Relaxed structures: Au2AgSn4

Films of Au2AgSn4 with (10-11) faces were cut to different thicknesses. Each has the bulk's composition, and bare surfaces. Indices refer to the conventional cell of the ordered crystal (R-3m). The in-plane lattice was held at the bulk's, and all atoms relaxed.

The (10-11) surface of Au2AgSn4 (R-3m), 3.9 Å film, relaxed in r2SCAN (VASP):
7
Lattice="4.5492 0 0 -2.2746 9.4794 0 0 0 15.9462" pbc="T T F"
Sn 0 3.524 6.845
Sn 2.275 7.433 7.248
Au 2.275 2.314 7.987
Au 0 6.065 7.959
Ag 0 8.929 7.973
Sn 0 0.945 8.698
Sn 2.275 4.854 9.101

The (10-11) surface of Au2AgSn4 (R-3m), 3.9 Å film, relaxed in PBEsol (VASP):
7
Lattice="4.5208 0 0 -2.2604 9.379 0 0 0 15.9462" pbc="T T F"
Sn 0 3.512 6.851
Sn 2.26 7.372 7.269
Au 2.26 2.275 7.958
Au 0 6.015 7.988
Ag 0 8.834 7.973
Sn 0 0.918 8.677
Sn 2.26 4.778 9.095

The (10-11) surface of Au2AgSn4 (R-3m), 7.8 Å film, relaxed in r2SCAN (VASP):
14
Lattice="4.5492 0 0 -2.2746 9.4794 0 0 0 19.8232" pbc="T T F"
Sn 0 3.465 6.689
Sn 2.275 7.604 7.26
Au 2.275 2.045 7.758
Au 0 5.986 8.112
Sn 2.275 4.636 8.665
Ag 0 8.756 8.688
Sn 0 0.989 8.932
Sn 0 6.839 10.891
Ag 2.275 8.551 11.135
Sn 2.275 3.191 11.158
Au 0 1.842 11.712
Au 2.275 5.782 12.066
Sn 2.275 0.224 12.563
Sn 0 4.362 13.134

The (10-11) surface of Au2AgSn4 (R-3m), 7.8 Å film, relaxed in PBEsol (VASP) (doubtful: this method may have relaxed the cell to another structure than the given one):
14
Lattice="4.5208 0 0 -2.2604 9.379 0 0 0 19.8232" pbc="T T F"
Sn 2.26 7.603 6.939
Sn 0 3.299 7.039
Au 0 6.05 7.788
Ag 0 8.769 8.22
Au 2.26 2.187 8.337
Sn 2.26 4.908 8.693
Sn 0 0.739 9.219
Sn 0 7.006 10.604
Sn 2.26 2.836 11.13
Au 2.26 5.558 11.486
Ag 2.26 8.355 11.604
Au 0 1.695 12.035
Sn 0 4.446 12.784
Sn 2.26 0.142 12.884

The (10-11) surface of Au2AgSn4 (R-3m), 11.6 Å film, relaxed in r2SCAN (VASP):
21
Lattice="4.5492 0 0 -2.2746 9.4794 0 0 0 23.7001" pbc="T T F"
Sn 2.275 7.446 6.807
Sn 0 3.105 7.074
Au 0 5.969 7.738
Ag 0 8.773 7.986
Au 2.275 2.071 8.419
Sn 2.275 4.831 8.705
Sn 0 0.491 9.258
Sn 0 7.202 10.459
Sn 2.275 2.715 11.153
Au 2.275 5.603 11.397
Ag 2.275 8.378 11.85
Au 0 1.674 12.303
Sn 0 4.562 12.548
Sn 2.275 0.075 13.241
Sn 2.275 6.787 14.442
Sn 0 2.447 14.995
Au 0 5.206 15.281
Ag 0 7.983 15.714
Au 2.275 1.308 15.962
Sn 2.275 4.173 16.627
Sn 2.275 9.311 16.893

The (10-11) surface of Au2AgSn4 (R-3m), 11.6 Å film, relaxed in PBEsol (VASP):
21
Lattice="4.5208 0 0 -2.2604 9.379 0 0 0 23.7001" pbc="T T F"
Sn 2.26 7.434 6.854
Sn 0 3.129 7.103
Au 0 5.949 7.727
Ag 0 8.732 8.012
Au 2.26 2.093 8.41
Sn 2.26 4.846 8.759
Sn 0 0.514 9.321
Sn 0 7.168 10.449
Sn 2.26 2.684 11.129
Au 2.26 5.558 11.44
Ag 2.26 8.289 11.85
Au 0 1.642 12.26
Sn 0 4.516 12.571
Sn 2.26 0.032 13.251
Sn 2.26 6.686 14.379
Sn 0 2.354 14.941
Au 0 5.107 15.29
Ag 0 7.847 15.688
Au 2.26 1.251 15.973
Sn 2.26 4.071 16.597
Sn 2.26 9.145 16.847
